Crystal record: VNbAs2Br2 (Cm)

The starting structure is that of NbSe2 (R3m), with Se replaced by equal parts of As and Br and half of the Nb replaced by V in one ordered arrangement.

Method
Structure relaxed by PBE+D3(BJ) in the program VASP.

Computing times, on virtual CPUs of a shared server
Method | k-points | One run
PBE+D3(BJ) (VASP) | 12×7×12 | 2.9 min on 16 CPUs
One run is the wall time to compute the 6-atom cell from scratch, at fixed geometry with those k-points, plus any analysis of its bands, orbitals and charges, which differs between methods.

The density of states is a broadened average over interpolated bands, and can be 20% or more from the value at the Fermi level itself. The formation energy's elemental references include the Br2 molecule. The spins were started parallel, and another order may lie lower.

Structure
The crystal is monoclinic (Cm). Its primitive cell in POSCAR format:
VNbAs2Br2
1.0
0 3.3785 0
-0.8516 0 5.7751
6.3739 -1.6892 -0.0039
V As Br Nb
1 2 2 1
Direct
0.0006 0.335 0.0013
0.3733 0.1423 0.7466
0.8675 0.6062 0.735
0.6359 0.2144 0.2718
0.1371 0.7076 0.2743
0.4926 0.8303 0.9852

Properties
Property | PBE+D3(BJ)
Formation energy (eV/atom) | −0.420
Spin moment per atom (μB) | 0.18
Volume per atom (Å³) | 20.72
Density of states at E_F (states/eV per atom) | 0.74

It has no band gap in PBE+D3(BJ), and the states at the Fermi level are mainly V d and Nb d.